Relaxed structures: CuPt3

In CuPt3, every Cu atom was replaced by Fe, Ni or Ag. Each began in the structure of CuPt3, and the atoms and the lattice relaxed within its symmetry.

AgPt3 (Pm-3m), held on the lattice of CuPt3, relaxed in PBE (VASP):
{"group": "Pm-3m", "cell": {"a": 3.894}, "sites": [["Ag", "1b", 0.5, 0.5, 0.5], ["Pt", "3d", 0, 0, 0.5]]}
